Tetragonal Mn2Fe5In from first principles

This crystal was built from Mn2Fe5Al (I4/mmm) by replacing Al by In.

Our DFT code relaxed the cell in PBEsol, with our DFT code's soft PAW datasets, plane waves to 420 eV, Gaussian smearing of 0.1 eV. That geometry also served for all-electron LDA (VWN) (FLEUR).

Computing times, on virtual CPUs of a shared AMD EPYC server
Method | k-points | One run
PBEsol (our DFT code) | 9×9×9 | 79 s on 1 CPU
LDA (VWN) (FLEUR) | 9×9×9 | not given
PBEsol+DMFT (w2dynamics) | 10×10×10 | not given
One run is the wall time to compute the 8-atom cell from scratch, at fixed geometry with those k-points, plus any analysis of its bands, orbitals and charges, which differs between methods. DMFT's k-points and times are for primitive cells, which can have fewer atoms, and one run covers its bands and all the iterations of its loop.

The formation energy's elemental references include antiferromagnetic fcc Mn. The density of states is a broadened average over interpolated bands, and can be 20% or more from the value at the Fermi level itself. Bulk Mn2Fe5In was computed with parallel spins. At its relaxed geometry under PBEsol, one antiparallel start ends about 70 meV per magnetic atom higher, and no other order was tried.

Formation energy (eV/atom): PBEsol gives 0.159
Spin moment per atom (μB): PBEsol gives 1.45, LDA (VWN) gives 1.33
Volume per atom (Å³): PBEsol gives 11.79
Bulk modulus (GPa): PBEsol gives 180
Density of states at E_F (states/eV per atom): PBEsol gives 1.24, LDA (VWN) gives 1.37
Shear modulus (GPa): PBEsol gives 61

It has no band gap in PBEsol, and the states at the Fermi level are mainly Fe d and Mn d. GAM in the program VASP has no result, as it relaxes the parent to another structure. Local-orbital LDA in the program CP2K has no result, as it didn't converge within the allowed steps. Dynamical mean-field theory (PBEsol+DMFT in w2dynamics; U = 6.6 eV and J = 0.82 eV on Fe d; U = 6 eV and J = 0.76 eV on Mn d) describes the paramagnet at 600 K. Such results depend on U and J. The paramagnet is a metal whose carriers scatter off the localised d electrons of Fe, so no mass enhancement is given. It has unscreened d moments of up to 2.4 μB.

At 0 K, PBEsol finds no imaginary vibration at the zone centre. In PBEsol it is unstable against its elements.

The crystal is tetragonal (I4/mmm). Its primitive cell in POSCAR format:
Mn2Fe5In
1.0
0 -3.911 0
-3.911 0 0
1.9555 -1.9555 -6.1687
In Mn Fe
1 2 5
Direct
0.5 0.5 0
0.2503 0.7497 0.4995
0.7497 0.2503 0.5005
0 0 0
0.6386 0.8614 0.7228
0.3614 0.1386 0.2772
0.1386 0.3614 0.7228
0.8614 0.6386 0.2772